Computed properties of CdYAl4 (Immm)

CdYAl4 was modelled from MgYAl4 (Immm) by replacing Mg by Cd.

How was it computed?
We optimised the atoms and lattice with plane-wave PBEsol in our DFT code, keeping the symmetry.

Computing times, on virtual CPUs of a shared AMD EPYC server
Method | k-points | One run
PBEsol (our DFT code) | 10×10×10 | 45 s on 1 CPU
r2SCAN+rVV10 (VASP) | 10×10×10 | not given
HSE06 (our DFT code) | 8×8×8 | 63 s on 6 CPUs
HSEsol+SOC (our DFT code) | 8×8×8 | 3.7 min on 16 CPUs
One run is the wall time to compute the 6-atom cell from scratch, at fixed geometry with those k-points, plus any analysis of its bands, orbitals and charges, which differs between methods.

A machine-learned potential finds that this structure, once disturbed, distorts and gains at least 6 meV per atom. The plasma energy is the unscreened one, from the bands' slopes on the Fermi surface, which was sampled on a fine grid of its own, and not on the k-mesh. It is not the plasmon's energy, which is shifted by transitions between bands. Among metals that have been measured, Drude fits to optical data mostly come within 10% of such values for simple and noble metals. They are up to about 40% lower for transition metals and their compounds, and lower still for strongly correlated ones. The mean over directions is a root mean square. The product ρλ of resistivity and mean free path follows from the Fermi surface alone, which was sampled on a fine grid of its own, and not on the k-mesh. It assumes one mean free path λ for all electrons, and gives neither ρ nor λ by itself. The smaller it is, the less resistivity a thin film's or wire's surfaces add. As a guide to real films it is rough: among metals that have been measured, fits to resistivity against thickness match it for some, and are larger for most, at times tenfold. The mean over directions is a harmonic one.

Where are the atoms?
The crystal is orthorhombic (Immm). Its primitive cell in POSCAR format:
CdYAl4
1.0
-2.2183 3.0731 4.278
2.2183 -3.0731 4.278
2.2183 3.0731 -4.278
Cd Al Y
1 4 1
Direct
0.5 0 0.5
0.5774 0.3338 0.2436
0.4226 0.6662 0.7564
0.0902 0.3338 0.7564
0.9098 0.6662 0.2436
0 0 0

What is known of its stability?
At 0 K, PBEsol finds no imaginary vibration at the zone centre.

What does the calculation predict?
Property | PBEsol
Formation energy (eV/atom) | −0.211
Volume per atom (Å³) | 19.44
Drude plasma energy (mean over directions), in eV | 5.26
Resistivity times mean free path, ρλ (mean over directions), in 10⁻¹⁶ Ω m² | 15.3

It has no band gap in PBEsol, and the states at the Fermi level are mainly Al p and Y d. It has none in HSE06 or HSEsol+SOC either.